Relaxed structures: Cu3AsSe4

The amount of Cd in Cu3AsSe4 was varied, by putting it in place of one Cu atom (site 1 of 2) in cells of 40 and 16 atoms. In each cell the atoms and the lattice relaxed.

Cu3AsSe4 (I-42m), relaxed in HSEsol:
{"group": "I-42m", "cell": {"a": 5.525, "c": 10.909}, "sites": [["As", "2b", 0, 0, 0.5], ["Cu", "2a", 0, 0, 0], ["Cu", "4d", 0, 0.5, 0.25], ["Se", "8i", 0.2463, 0.2463, 0.6268]]}

Cd substituting for Cu (site 1 of 2) in Cu3AsSe4 (I-42m), 6.67% Cd, relaxed in r2SCAN:
{"group": "I-4", "cell": {"a": 12.567, "c": 11.082}, "sites": [["As", "2b", 0, 0, 0.5], ["As", "8g", 0.0996, 0.3046, 0.9976], ["Cd", "2a", 0, 0, 0], ["Cu", "2c", 0, 0.5, 0.25], ["Cu", "2d", 0, 0.5, 0.75], ["Cu", "8g", 0.0995, 0.7955, 0.7465], ["Cu", "8g", 0.0998, 0.2988, 0.5009], ["Cu", "8g", 0.1045, 0.7978, 0.2537], ["Se", "8g", 0.0463, 0.65, 0.3724], ["Se", "8g", 0.0508, 0.1527, 0.6295], ["Se", "8g", 0.0533, 0.1613, 0.1409], ["Se", "8g", 0.0549, 0.6478, 0.8699], ["Se", "8g", 0.2475, 0.2513, 0.373]]}

Cd substituting for Cu (site 1 of 2) in Cu3AsSe4 (I-42m), 6.67% Cd, relaxed in PBEsol:
{"group": "I-4", "cell": {"a": 12.476, "c": 11.006}, "sites": [["As", "2b", 0, 0, 0.5], ["As", "8g", 0.0994, 0.3043, 0.9973], ["Cd", "2a", 0, 0, 0], ["Cu", "2c", 0, 0.5, 0.25], ["Cu", "2d", 0, 0.5, 0.75], ["Cu", "8g", 0.0995, 0.7958, 0.7466], ["Cu", "8g", 0.0996, 0.2989, 0.5004], ["Cu", "8g", 0.1045, 0.7976, 0.254], ["Se", "8g", 0.0447, 0.6504, 0.3712], ["Se", "8g", 0.0514, 0.1547, 0.6305], ["Se", "8g", 0.0526, 0.16, 0.1426], ["Se", "8g", 0.0571, 0.6471, 0.8687], ["Se", "8g", 0.2453, 0.2519, 0.3717]]}

Cd substituting for Cu (site 1 of 2) in Cu3AsSe4 (I-42m), 6.67% Cd, relaxed in HSEsol:
{"group": "I-4", "cell": {"a": 12.475, "c": 10.926}, "sites": [["As", "2b", 0, 0, 0.5], ["As", "8g", 0.1001, 0.3054, 0.9977], ["Cd", "2a", 0, 0, 0], ["Cu", "2c", 0, 0.5, 0.25], ["Cu", "2d", 0, 0.5, 0.75], ["Cu", "8g", 0.0988, 0.7964, 0.7473], ["Cu", "8g", 0.1006, 0.2986, 0.5007], ["Cu", "8g", 0.1043, 0.7982, 0.2534], ["Se", "8g", 0.0486, 0.6495, 0.3736], ["Se", "8g", 0.0495, 0.1486, 0.6273], ["Se", "8g", 0.0506, 0.6494, 0.8724], ["Se", "8g", 0.0539, 0.1638, 0.1376], ["Se", "8g", 0.2484, 0.2507, 0.8742]]}

Cd substituting for Cu (site 1 of 2) in Cu3AsSe4 (I-42m), 6.67% Cd, relaxed in HSE06:
{"group": "I-4", "cell": {"a": 12.641, "c": 11.066}, "sites": [["As", "2b", 0, 0, 0.5], ["As", "8g", 0.1002, 0.3051, 0.9978], ["Cd", "2a", 0, 0, 0], ["Cu", "2c", 0, 0.5, 0.25], ["Cu", "2d", 0, 0.5, 0.75], ["Cu", "8g", 0.0988, 0.7963, 0.7471], ["Cu", "8g", 0.1006, 0.2986, 0.5007], ["Cu", "8g", 0.1043, 0.7983, 0.2535], ["Se", "8g", 0.0492, 0.1475, 0.6266], ["Se", "8g", 0.0492, 0.6498, 0.8731], ["Se", "8g", 0.0499, 0.6492, 0.3744], ["Se", "8g", 0.0541, 0.1642, 0.1365], ["Se", "8g", 0.2474, 0.251, 0.8748]]}

Cd substituting for Cu (site 1 of 2) in Cu3AsSe4 (I-42m), 16.7% Cd, relaxed in r2SCAN:
16
Lattice="2.8627 2.8627 5.5413 -2.8627 -2.8627 5.5413 5.6913 -5.6913 0" pbc="T T T"
Se 4.169 -4.169 1.478
Se 1.522 -1.522 1.478
Se -1.314 -1.314 3.963
Se 1.314 1.314 3.963
Se 1.504 -4.187 4.154
Se 4.187 -1.504 4.154
Cu 2.846 -2.846 5.616
As 0 0 5.617
Se 4.209 -4.209 7.042
Se 1.482 -1.482 7.042
Cu 2.791 -5.628 8.314
Cu 0.063 -2.9 8.314
Cu 5.628 -2.791 8.314
Cu 2.9 -0.063 8.314
As 2.846 -2.846 10.984
Cd 0 0 10.995

Cd substituting for Cu (site 1 of 2) in Cu3AsSe4 (I-42m), 16.7% Cd, relaxed in PBEsol:
16
Lattice="2.8405 2.8405 5.4968 -2.8405 -2.8405 5.4968 5.6511 -5.6511 0" pbc="T T T"
Se 4.149 -4.149 1.483
Se 1.502 -1.502 1.483
Se -1.313 -1.313 3.917
Se 1.313 1.313 3.917
Se 1.506 -4.145 4.107
Se 4.145 -1.506 4.107
Cu 2.826 -2.826 5.568
As 0 0 5.579
Se 4.166 -4.166 6.995
Se 1.485 -1.485 6.995
Cu 2.774 -5.594 8.248
Cu 0.057 -2.877 8.248
Cu 5.594 -2.774 8.248
Cu 2.877 -0.057 8.248
As 2.826 -2.826 10.889
Cd 0 0 10.911

Cd substituting for Cu (site 1 of 2) in Cu3AsSe4 (I-42m), 16.7% Cd, relaxed in HSEsol:
16
Lattice="2.8326 2.8326 5.4814 -2.8326 -2.8326 5.4814 5.6528 -5.6528 0" pbc="T T T"
Se 4.132 -4.132 1.459
Se 1.521 -1.521 1.459
Se -1.292 -1.292 3.955
Se 1.292 1.292 3.955
Se 1.453 -4.2 4.118
Se 4.2 -1.453 4.118
Cu 2.826 -2.826 5.53
As 0 0 5.566
Se 4.203 -4.203 6.918
Se 1.45 -1.45 6.918
Cu 2.795 -5.588 8.223
Cu 0.065 -2.858 8.223
Cu 5.588 -2.795 8.223
Cu 2.858 -0.065 8.223
As 2.826 -2.826 10.88
Cd 0 0 10.898

Cd substituting for Cu (site 1 of 2) in Cu3AsSe4 (I-42m), 16.7% Cd, relaxed in HSE06:
16
Lattice="2.8671 2.8671 5.5595 -2.8671 -2.8671 5.5595 5.7261 -5.7261 0" pbc="T T T"
Se 4.181 -4.181 1.478
Se 1.545 -1.545 1.478
Se -1.308 -1.308 4.024
Se 1.308 1.308 4.024
Se 1.455 -4.271 4.182
Se 4.271 -1.455 4.182
Cu 2.863 -2.863 5.601
As 0 0 5.634
Se 4.269 -4.269 6.999
Se 1.457 -1.457 6.999
Cu 2.838 -5.653 8.34
Cu 0.073 -2.888 8.34
Cu 5.653 -2.838 8.34
Cu 2.888 -0.073 8.34
As 2.863 -2.863 11.048
Cd 0 0 11.065
